Computed properties of CdSnWO6 (P42nm)

The starting structure is a calculated one from the Alexandria database (agm005076820).

Structure relaxed by HSE06 in a DFT program. Relaxed separately: r2SCAN, the machine-learned potential PET-OMAD-S and r2SCAN+rVV10.

Computing times, on virtual CPUs of a shared AMD EPYC server
Method | k-points | One run
HSE06 | 5×5×2 | 1.9 min on 2 CPUs
r2SCAN | 5×5×2 | 56 s on 1 CPU
r2SCAN+rVV10 | 5×5×2 | 34 s on 1 CPU
HISS | 4×4×2 | 92 s on 2 CPUs
PET-OMAD-S | n/a | under 1 s on 1 CPU
One run is the wall time to compute the 18-atom cell from scratch, at fixed geometry with those k-points, plus any analysis of its bands, orbitals and charges, which differs between methods. Semilocal runs correct the energies, forces and stresses of HISS for a coarse k-mesh, and a single run's time leaves them out.

Spin-orbit coupling is left out of the properties listed below, though the crystal holds W.

data_CdSnWO6
_symmetry_space_group_name_H-M 'P42nm'
_symmetry_Int_Tables_number 102
_cell_length_a 4.838
_cell_length_b 4.838
_cell_length_c 9.495
_cell_angle_alpha 90
_cell_angle_beta 90
_cell_angle_gamma 90
loop_
_atom_site_label
_atom_site_fract_x
_atom_site_fract_y
_atom_site_fract_z
O1 0.1757 0.1757 0.5064
O2 0.2036 0.2036 0.8012
O3 0.2205 0.2205 0.1813
Cd1 0 0 0.0006
Sn1 0 0 0.3299
W1 0 0 0.6687

Cd has 6 O at 2.22 to 2.35 Å; Sn has 6 O at 2.05 to 2.07 Å; W has 6 O at 1.88 to 1.95 Å.

At 0 K, PBEsol in a DFT program finds no imaginary vibration at the zone centre.

Property | HSE06 | r2SCAN | PET-OMAD-S | r2SCAN+rVV10
Band gap (eV) | 3.68 | 2.53 | n/a | 2.52
Formation energy (eV/atom) | −1.708 | −1.907 | n/a | −1.959
Volume per atom (Å³) | 12.35 | 12.39 | 12.41 | 12.29
Bulk modulus (GPa) | n/a | n/a | 173 | n/a
Harmonic-mean electron mass (m_e) | n/a | 0.820 | n/a | 0.816
Harmonic-mean hole mass (m_e) | n/a | 2.04 | n/a | 2.00

In HSE06 the gap is direct.